Relaxed structures: Ru5Ni2

Films of Ru5Ni2 with (11-20) faces were cut to different thicknesses. Each has the bulk's composition, and bare surfaces. Indices refer to the conventional cell of the ordered crystal (R-3m). On the cubic axes of the simpler crystal in which Ni and Ru aren't told apart, (11-20) is of the type {110}. The in-plane lattice was held at the bulk's, and all atoms relaxed.

Ru5Ni2 (R-3m), relaxed in PBEsol:
{"group": "R-3m", "cell": {"a": 2.635, "c": 44.326}, "sites": [["Ni", "6c", 0, 0, 0.4291], ["Ru", "3a", 0, 0, 0], ["Ru", "6c", 0, 0, 0.143], ["Ru", "6c", 0, 0, 0.2848]]}

The (11-20) surface of Ru5Ni2 (R-3m), 4.0 Å film, relaxed in r2SCAN:
21
Lattice="14.9062 -0.0011 0 -0.4694 4.5593 0 0 0 15.6349" pbc="T T F"
Ru 2.075 0.978 6.611
Ru 8.371 1.659 6.613
Ru -0.235 2.28 6.598
Ru 6.066 2.899 6.613
Ru 12.362 3.58 6.611
Ni 10.587 0.323 6.673
Ni 3.85 4.235 6.673
Ru 0 0 7.817
Ru 6.367 0.686 7.817
Ru 12.622 1.363 7.817
Ni 4.045 1.98 7.817
Ni 10.392 2.579 7.817
Ru 1.814 3.195 7.817
Ru 8.069 3.872 7.817
Ni 10.587 0.323 8.961
Ru 2.075 0.978 9.024
Ru 8.371 1.659 9.022
Ru -0.235 2.28 9.037
Ru 6.066 2.899 9.022
Ru 12.362 3.58 9.024
Ni 3.85 4.235 8.961

The (11-20) surface of Ru5Ni2 (R-3m), 4.0 Å film, relaxed in PBEsol:
21
Lattice="14.8534 0 0 -0.4674 4.5398 0 0 0 15.6349" pbc="T T F"
Ru 2.065 0.971 6.614
Ru 8.337 1.649 6.615
Ru -0.234 2.27 6.6
Ru 6.049 2.891 6.615
Ru 12.321 3.569 6.614
Ni 10.551 0.322 6.674
Ni 3.835 4.218 6.674
Ru 0 0 7.817
Ru 6.34 0.68 7.817
Ru 12.579 1.353 7.817
Ni 4.034 1.972 7.817
Ni 10.352 2.568 7.817
Ru 1.807 3.187 7.817
Ru 8.046 3.86 7.817
Ni 10.551 0.322 8.961
Ru 2.065 0.971 9.021
Ru 8.337 1.649 9.02
Ru -0.234 2.27 9.035
Ru 6.049 2.891 9.02
Ru 12.321 3.569 9.021
Ni 3.835 4.218 8.961

The (11-20) surface of Ru5Ni2 (R-3m), 5.3 Å film, relaxed in r2SCAN:
28
Lattice="14.9062 -0.0011 0 -0.4694 4.5593 0 0 0 16.9524" pbc="T T F"
Ru -0.235 2.28 6.629
Ru 2.038 0.979 6.665
Ru 8.319 1.638 6.655
Ru 6.117 2.921 6.655
Ru 12.399 3.579 6.665
Ni 10.598 0.325 6.753
Ni 3.839 4.233 6.753
Ru 0 0 7.706
Ru 6.293 0.681 7.733
Ru 12.569 1.36 7.732
Ni 4.076 1.956 7.736
Ni 10.361 2.602 7.736
Ru 1.868 3.199 7.732
Ru 8.143 3.877 7.733
Ni 10.595 0.322 9.216
Ru 2.102 0.919 9.22
Ru 8.378 1.597 9.22
Ru -0.235 2.28 9.247
Ru 6.059 2.961 9.22
Ru 12.334 3.639 9.22
Ni 3.842 4.236 9.216
Ni 4.073 1.954 10.199
Ni 10.363 2.604 10.199
Ru 0 0 10.323
Ru 6.352 0.641 10.297
Ru 12.633 1.3 10.287
Ru 1.803 3.258 10.287
Ru 8.085 3.917 10.297

The (11-20) surface of Ru5Ni2 (R-3m), 5.3 Å film, relaxed in PBEsol:
28
Lattice="14.8534 0 0 -0.4674 4.5398 0 0 0 16.9524" pbc="T T F"
Ru -0.234 2.27 6.632
Ru 2.034 0.974 6.667
Ru 8.295 1.631 6.655
Ru 6.091 2.909 6.655
Ru 12.352 3.565 6.667
Ni 10.561 0.323 6.758
Ni 3.824 4.217 6.758
Ru 0 0 7.716
Ru 6.278 0.677 7.746
Ru 12.532 1.35 7.744
Ni 4.062 1.95 7.736
Ni 10.324 2.589 7.736
Ru 1.854 3.19 7.744
Ru 8.108 3.863 7.746
Ni 10.557 0.319 9.217
Ru 2.087 0.92 9.208
Ru 8.342 1.593 9.206
Ru -0.234 2.27 9.236
Ru 6.044 2.947 9.206
Ru 12.299 3.62 9.208
Ni 3.829 4.22 9.217
Ni 4.058 1.947 10.195
Ni 10.328 2.593 10.195
Ru 0 0 10.32
Ru 6.325 0.639 10.297
Ru 12.586 1.296 10.285
Ru 1.8 3.244 10.285
Ru 8.061 3.901 10.297

The (11-20) surface of Ru5Ni2 (R-3m), 6.6 Å film, relaxed in r2SCAN:
35
Lattice="14.9062 -0.0011 0 -0.4694 4.5593 0 0 0 18.2698" pbc="T T F"
Ru 2.084 0.968 6.631
Ru 8.377 1.628 6.616
Ru -0.235 2.28 6.582
Ru 6.06 2.93 6.616
Ru 12.353 3.59 6.631
Ni 10.587 0.328 6.753
Ni 3.849 4.23 6.753
Ru 0 0 7.658
Ru 6.343 0.684 7.751
Ru 12.609 1.33 7.776
Ni 4.062 1.962 7.832
Ni 10.375 2.597 7.832
Ru 1.827 3.228 7.776
Ru 8.094 3.874 7.751
Ni 10.585 0.34 9.135
Ru 2.084 0.959 9.135
Ru 8.342 1.641 9.135
Ru -0.235 2.28 9.135
Ru 6.094 2.917 9.135
Ru 12.353 3.599 9.135
Ni 3.851 4.218 9.135
Ni 4.062 1.962 10.438
Ni 10.375 2.597 10.438
Ru 6.343 0.684 10.519
Ru 12.609 1.33 10.494
Ru 1.827 3.228 10.494
Ru 8.094 3.874 10.519
Ru 0 0 10.612
Ni 10.587 0.328 11.517
Ni 3.849 4.23 11.517
Ru 2.084 0.968 11.639
Ru 12.353 3.59 11.639
Ru 8.377 1.628 11.654
Ru -0.235 2.28 11.688
Ru 6.06 2.93 11.654

The (11-20) surface of Ru5Ni2 (R-3m), 6.6 Å film, relaxed in PBEsol:
35
Lattice="14.8534 0 0 -0.4674 4.5398 0 0 0 18.2698" pbc="T T F"
Ru 2.075 0.963 6.637
Ru 8.346 1.622 6.623
Ru -0.234 2.27 6.591
Ru 6.04 2.918 6.623
Ru 12.311 3.577 6.637
Ni 10.551 0.331 6.757
Ni 3.835 4.209 6.757
Ru 0 0 7.673
Ru 6.318 0.681 7.762
Ru 12.565 1.327 7.785
Ni 4.049 1.951 7.833
Ni 10.337 2.588 7.833
Ru 1.821 3.212 7.785
Ru 8.068 3.859 7.762
Ni 10.548 0.337 9.135
Ru 2.072 0.951 9.135
Ru 8.312 1.629 9.135
Ru -0.234 2.27 9.135
Ru 6.074 2.911 9.135
Ru 12.314 3.589 9.135
Ni 3.838 4.203 9.135
Ni 4.049 1.951 10.437
Ni 10.337 2.588 10.437
Ru 6.318 0.681 10.508
Ru 12.565 1.327 10.484
Ru 1.821 3.212 10.484
Ru 8.068 3.859 10.508
Ru 0 0 10.597
Ni 10.551 0.331 11.513
Ni 3.835 4.209 11.513
Ru 2.075 0.963 11.633
Ru 8.346 1.622 11.647
Ru 6.04 2.918 11.647
Ru 12.311 3.577 11.633
Ru -0.234 2.27 11.679
